Relaxed structures: BiYO3

Films of BiYO3 with (11-20) faces were cut to different thicknesses. Each has the bulk's composition, and bare surfaces. Indices refer to the conventional cell of the ordered crystal (P3m1). The in-plane lattice was held at the bulk's, and all atoms relaxed.

BiYO3 (P3m1), relaxed in PBE (GPAW):
{"group": "P3m1", "cell": {"a": 3.761, "c": 6.044}, "sites": [["Bi", "1b", "1/3", "2/3", 0.7399], ["O", "1a", 0, 0, 0.628], ["O", "1b", "1/3", "2/3", 0.3597], ["O", "1c", "2/3", "1/3", 0.033], ["Y", "1a", 0, 0, 0.2393]]}

The (11-20) surface of BiYO3 (P3m1), 3.8 Å film, relaxed in PBE (GPAW):
10
Lattice="6.0441 0 0 0 6.5138 0 0 0 14.8831" pbc="T T F"
O 3.806 3.423 6.186
Bi 1.622 3.455 6.406
O 5.884 0.687 6.928
O 2.252 5.477 6.86
Y 4.569 5.414 7.095
Y 4.569 2.158 7.788
O 2.252 2.22 8.023
O 5.884 3.944 7.955
Bi 1.622 0.198 8.477
O 3.806 0.166 8.697

The (11-20) surface of BiYO3 (P3m1), 5.6 Å film, relaxed in PBE (GPAW):
15
Lattice="6.0441 0 0 0 6.5138 0 0 0 16.7662" pbc="T T F"
Bi 2.083 3.128 6.303
O 2.193 5.204 6.301
O 4.128 3.226 6.577
Y 4.405 5.631 6.748
O 5.897 0.72 6.844
O 3.625 0.317 8.383
Y 5.129 2.25 8.383
O 1.506 2.716 8.383
O 5.508 4.723 8.383
Bi 1.218 6.287 8.383
O 5.897 0.72 9.922
Y 4.405 5.631 10.018
O 4.128 3.226 10.189
Bi 2.083 3.128 10.463
O 2.193 5.204 10.465

The (11-20) surface of BiYO3 (P3m1), 7.5 Å film, relaxed in PBE (GPAW):
20
Lattice="6.0441 0 0 0 6.5138 0 0 0 18.6493" pbc="T T F"
Bi 2.131 3.269 5.975
O 4.208 3.355 6.224
O 2.211 5.301 6.595
O 5.761 0.722 6.903
Y 4.519 5.465 7
O 2.182 2.189 7.759
Y 4.51 2.134 8.233
Bi 1.343 0.065 8.28
O 5.722 4.581 8.574
O 3.678 0.06 8.652
O 3.678 3.317 9.998
O 5.722 1.324 10.075
Bi 1.343 3.322 10.369
Y 4.51 5.39 10.416
O 2.182 5.446 10.89
Y 4.519 2.208 11.649
O 5.761 3.978 11.746
O 2.211 2.044 12.054
O 4.208 0.098 12.425
Bi 2.131 0.012 12.675
